Relaxed structures: MoSnS4

In MoSnS4, every Sn atom was replaced by Nb, Hf or Ta. Each began in the structure of MoSnS4, and the atoms and the lattice relaxed within its symmetry.

MoSnS4 (P-6m2), relaxed in LDA (SIESTA):
{"group": "P-6m2", "cell": {"a": 3.354, "c": 11.588}, "sites": [["Mo", "1a", 0, 0, 0], ["S", "2g", 0, 0, 0.3572], ["S", "2h", "1/3", "2/3", 0.1287], ["Sn", "1d", "1/3", "2/3", 0.5]]}

MoNbS4 (P-6m2), relaxed in r2SCAN+D3(BJ) (our DFT code):
{"group": "P-6m2", "cell": {"a": 3.251, "c": 12.223}, "sites": [["Mo", "1a", 0, 0, 0], ["Nb", "1d", "1/3", "2/3", 0.5], ["S", "2g", 0, 0, 0.3708], ["S", "2h", "1/3", "2/3", 0.1248]]}

MoNbS4 (P-6m2), relaxed in LDA (SIESTA):
{"group": "P-6m2", "cell": {"a": 3.204, "c": 11.842}, "sites": [["Mo", "1a", 0, 0, 0], ["Nb", "1d", "1/3", "2/3", 0.5], ["S", "2g", 0, 0, 0.3658], ["S", "2h", "1/3", "2/3", 0.1297]]}

MoHfS4 (P-6m2), relaxed in rVV10 (our DFT code):
{"group": "P-6m2", "cell": {"a": 3.392, "c": 12.315}, "sites": [["Hf", "1d", "1/3", "2/3", 0.5], ["Mo", "1a", 0, 0, 0], ["S", "2g", 0, 0, 0.3685], ["S", "2h", "1/3", "2/3", 0.1236]]}

MoHfS4 (P-6m2), relaxed in LDA (SIESTA):
{"group": "P-6m2", "cell": {"a": 3.291, "c": 11.85}, "sites": [["Hf", "1d", "1/3", "2/3", 0.5], ["Mo", "1a", 0, 0, 0], ["S", "2g", 0, 0, 0.3647], ["S", "2h", "1/3", "2/3", 0.1273]]}

MoTaS4 (P-6m2), relaxed in rVV10 (our DFT code):
{"group": "P-6m2", "cell": {"a": 3.291, "c": 12.347}, "sites": [["Mo", "1a", 0, 0, 0], ["S", "2g", 0, 0, 0.3705], ["S", "2h", "1/3", "2/3", 0.1256], ["Ta", "1d", "1/3", "2/3", 0.5]]}

MoTaS4 (P-6m2), relaxed in LDA (SIESTA):
{"group": "P-6m2", "cell": {"a": 3.2, "c": 11.832}, "sites": [["Mo", "1a", 0, 0, 0], ["S", "2g", 0, 0, 0.3665], ["S", "2h", "1/3", "2/3", 0.1299], ["Ta", "1d", "1/3", "2/3", 0.5]]}
